Relaxed structures: Ge11Si5

One point defect at a time was put into Ge11Si5: Si vacancy (site 3 of 5); Ge vacancy (site 8 of 11). The perfect cell has 48 atoms. Its lattice was held, and the atoms relaxed.

Ge11Si5 (started in Cm), relaxed in r2SCAN+rVV10:
{"group": "R3m", "cell": {"a": 3.944, "c": 77.209}, "sites": [["Ge", "3a", 0, 0, 0.0316], ["Ge", "3a", 0, 0, 0.1564], ["Ge", "3a", 0, 0, 0.2496], ["Ge", "3a", 0, 0, 0.2812], ["Ge", "3a", 0, 0, 0.406], ["Ge", "3a", 0, 0, 0.531], ["Ge", "3a", 0, 0, 0.6254], ["Ge", "3a", 0, 0, 0.7502], ["Ge", "3a", 0, 0, 0.7819], ["Ge", "3a", 0, 0, 0.9054], ["Ge", "3a", 0, 0, 0.9998], ["Si", "3a", 0, 0, 0.1254], ["Si", "3a", 0, 0, 0.3751], ["Si", "3a", 0, 0, 0.4999], ["Si", "3a", 0, 0, 0.6564], ["Si", "3a", 0, 0, 0.8745]]}

A neutral Si vacancy (site 3 of 5) in Ge11Si5 (Cm), 48-atom cell, spin-polarized, relaxed in r2SCAN:
47
Lattice="-5.9305 -3.424 0.0017 0.0024 -6.852 0.0009 1.9712 1.1381 25.7934" pbc="T T T"
Ge -3.949 -6.85 0.02
Ge -5.928 -3.423 0.02
Ge -1.974 -3.423 0.019
Si -3.95 -4.565 0.807
Si 0.004 -4.567 0.807
Si -1.974 -1.139 0.811
Ge -3.942 -4.561 3.216
Ge 0.012 -4.562 3.215
Ge -1.964 -1.134 3.223
Ge -1.965 -5.698 4.07
Ge -3.943 -2.277 4.067
Ge 0.016 -2.281 4.07
Ge -1.956 -5.69 6.531
Ge -3.932 -2.27 6.527
Ge 0.028 -2.277 6.53
Ge -3.911 -6.848 7.385
Ge -1.953 -3.391 7.384
Ge 0.008 0.005 7.364
Si -3.887 -6.852 9.802
Si -1.945 -3.369 9.801
Si 0.006 0.003 9.77
Ge 0.032 -4.556 10.505
Ge -3.927 -4.546 10.506
Ge -1.926 -1.112 10.722
Si -3.975 -4.561 12.894
Si -0.004 -4.59 12.894
Ge -2.008 -5.84 13.58
Ge -3.869 -2.234 13.632
Ge -0.129 -2.247 13.579
Si -2.009 -5.753 16.001
Si -3.976 -2.295 16.032
Si -0.054 -2.291 16
Ge -3.989 -6.866 16.814
Ge -2.008 -3.449 16.813
Ge -0.039 -0.023 16.82
Ge -3.981 -6.858 19.285
Ge -1.997 -3.447 19.284
Ge -0.022 -0.012 19.288
Ge -3.975 -4.579 20.144
Ge -0.02 -4.581 20.143
Ge -2.003 -1.156 20.131
Si -0.013 -4.576 22.55
Si -1.992 -1.15 22.543
Si -3.967 -4.575 22.55
Ge -1.989 -5.719 23.337
Ge -3.967 -2.29 23.338
Ge -0.014 -2.291 23.336

A neutral Si vacancy (site 3 of 5) in Ge11Si5 (Cm), 48-atom cell, spin-polarized, relaxed in PBEsol:
47
Lattice="-5.9313 -3.4245 0.0009 -0.0014 -6.8465 0.0005 1.974 1.1397 25.7826" pbc="T T T"
Ge -3.95 -6.847 0.011
Ge -5.928 -3.422 0.012
Ge -1.975 -3.419 0.011
Si -3.951 -4.563 0.805
Si 0.003 -4.562 0.804
Si -1.972 -1.138 0.814
Ge -3.933 -4.552 3.216
Ge 0.021 -4.552 3.215
Ge -1.95 -1.126 3.229
Ge -1.961 -5.686 4.091
Ge -3.936 -2.272 4.084
Ge 0.025 -2.277 4.091
Ge -3.91 -2.257 6.547
Ge -1.937 -5.664 6.555
Ge 0.056 -2.268 6.554
Ge -3.888 -6.839 7.434
Ge -1.937 -3.37 7.434
Ge 0.021 0.012 7.394
Si 0.022 0.012 9.797
Si -3.834 -6.842 9.853
Si -1.912 -3.322 9.853
Ge -3.9 -4.523 10.518
Ge 0.063 -4.538 10.518
Ge -1.876 -1.083 10.892
Si -3.995 -4.554 12.906
Si -0.011 -4.605 12.906
Ge -2.037 -5.918 13.505
Ge -0.214 -2.227 13.504
Ge -3.819 -2.205 13.603
Si -2.038 -5.773 15.942
Si -0.089 -2.3 15.941
Si -4.006 -2.313 16.001
Ge -4.022 -6.874 16.766
Ge -2.034 -3.468 16.766
Ge -0.069 -0.04 16.78
Ge -4.001 -6.859 19.242
Ge -2.01 -3.458 19.242
Ge -0.036 -0.021 19.252
Ge -3.99 -4.584 20.114
Ge -0.035 -4.585 20.114
Ge -2.019 -1.166 20.093
Si -3.974 -4.576 22.523
Si -0.02 -4.576 22.523
Si -1.999 -1.154 22.51
Ge -1.996 -5.719 23.313
Ge -3.972 -2.293 23.315
Ge -0.021 -2.291 23.312

A neutral Si vacancy (site 3 of 5) in Ge11Si5 (Cm), 48-atom cell, spin-polarized, relaxed in r2SCAN+rVV10:
47
Lattice="-5.9165 -3.4159 -0.0001 0.0001 -6.8319 -0.0001 1.9726 1.1389 25.7364" pbc="T T T"
Ge -3.941 -6.832 0.017
Ge -5.914 -3.415 0.017
Ge -1.971 -3.413 0.017
Si -3.941 -4.553 0.805
Si 0.003 -4.553 0.805
Si -1.968 -1.136 0.811
Ge -3.931 -4.547 3.209
Ge 0.013 -4.547 3.209
Ge -1.956 -1.129 3.219
Ge -1.959 -5.679 4.065
Ge -3.931 -2.27 4.06
Ge 0.019 -2.273 4.065
Ge -1.947 -5.668 6.519
Ge -3.917 -2.261 6.514
Ge 0.034 -2.268 6.519
Ge 0.013 0.007 7.349
Ge -3.896 -6.827 7.374
Ge -1.944 -3.377 7.374
Si 0.013 0.007 9.75
Si -3.867 -6.83 9.787
Si -1.932 -3.35 9.787
Ge -3.91 -4.528 10.483
Ge 0.04 -4.538 10.483
Ge -1.908 -1.101 10.73
Si -0.004 -4.581 12.866
Si -3.969 -4.544 12.866
Ge -2.008 -5.846 13.534
Ge -0.151 -2.232 13.534
Ge -3.837 -2.215 13.596
Si -2.008 -5.742 15.955
Si -3.969 -2.292 15.991
Si -0.06 -2.284 15.955
Ge -3.985 -6.848 16.769
Ge -2.006 -3.443 16.769
Ge -0.042 -0.024 16.779
Ge -3.973 -6.837 19.234
Ge -1.991 -3.438 19.234
Ge -0.02 -0.011 19.241
Ge -3.965 -4.566 20.094
Ge -0.02 -4.567 20.094
Ge -1.997 -1.153 20.079
Si -3.955 -4.56 22.497
Si -0.01 -4.561 22.497
Si -1.984 -1.145 22.488
Ge -1.981 -5.701 23.283
Ge -3.953 -2.282 23.284
Ge -0.011 -2.282 23.283
